Relaxed structures: GeS2

Sheets with different numbers of (001) layers were taken from layered GeS2, stacked as in the bulk. Each sheet stands free in vacuum, and its atoms and in-plane lattice relaxed.

A sheet of GeS2 (P42/nmc), 1 layer, relaxed in r2SCAN+D3(BJ) (GPAW):
3
Lattice="3.4668 0 0 0 3.4668 0 0 0 15.8427" pbc="T T F"
S 0 1.733 6.51
Ge 1.733 1.733 7.921
S 1.733 0 9.333

A sheet of GeS2 (P42/nmc), 2 layers, relaxed in r2SCAN+D3(BJ) (GPAW):
6
Lattice="3.4665 0 0 0 3.4736 0 0 0 21.247" pbc="T T F"
S 0 1.737 6.437
Ge 1.733 1.737 7.849
S 1.733 0 9.259
S 0 1.737 11.988
Ge 0 0 13.398
S 1.733 0 14.81

A sheet of GeS2 (P42/nmc), 3 layers, relaxed in PBE+D3(BJ) (Quantum ESPRESSO):
9
Lattice="3.483 0 0 0 3.483 0 0 0 26.6513" pbc="T T F"
S 0 1.742 6.479
Ge 1.742 1.742 7.905
S 1.742 0 9.329
S 0 1.742 11.902
Ge 0 0 13.326
S 1.742 0 14.75
S 0 1.742 17.322
Ge 1.742 1.742 18.747
S 1.742 0 20.172

A sheet of GeS2 (P42/nmc), 3 layers, relaxed in r2SCAN+D3(BJ) (GPAW):
9
Lattice="3.4712 0 0 0 3.4712 0 0 0 26.6513" pbc="T T F"
S 0 1.736 6.376
Ge 1.736 1.736 7.787
S 1.736 0 9.197
S 0 1.736 11.916
Ge 0 0 13.326
S 1.736 0 14.736
S 0 1.736 17.454
Ge 1.736 1.736 18.865
S 1.736 0 20.275
